Relaxed structures: Na2Mg2CO

In Na2Mg2CO, every Na atom was replaced by Cu or Ag. Each began in the structure of Na2Mg2CO, and the atoms and the lattice relaxed within its symmetry.

Ag2Mg2CO (R3m), relaxed in PBEsol (VASP):
{"group": "R3m", "cell": {"a": 3.209, "c": 29.963}, "sites": [["Ag", "3a", 0, 0, 0.3903], ["Ag", "3a", 0, 0, 0.8785], ["C", "3a", 0, 0, 0.5071], ["Mg", "3a", 0, 0, 0.1308], ["Mg", "3a", 0, 0, 0.6376], ["O", "3a", 0, 0, 0.9558]]}

Ag2Mg2CO (R3m), held on the lattice of Na2Mg2CO, relaxed in PBEsol (VASP):
{"group": "R3m", "cell": {"a": 3.8, "c": 22.151}, "sites": [["Ag", "3a", 0, 0, 0.3918], ["Ag", "3a", 0, 0, 0.8696], ["C", "3a", 0, 0, 0.4968], ["Mg", "3a", 0, 0, 0.136], ["Mg", "3a", 0, 0, 0.6281], ["O", "3a", 0, 0, 0.9776]]}
